Relaxed structures: Re

In pure Re, every Re atom was replaced by Al or Ir. Each began in the structure of Re, and the atoms and the lattice relaxed within its symmetry.

Re (Fm-3m), relaxed in PBE (ABINIT):
{"group": "Fm-3m", "cell": {"a": 3.914}, "sites": [["Re", "4a", 0, 0, 0]]}

Re (Fm-3m), relaxed in LAK (VASP):
{"group": "Fm-3m", "cell": {"a": 3.917}, "sites": [["Re", "4a", 0, 0, 0]]}

Re (Fm-3m), relaxed in optB88-vdW (SIESTA):
{"group": "Fm-3m", "cell": {"a": 3.917}, "sites": [["Re", "4a", 0, 0, 0]]}
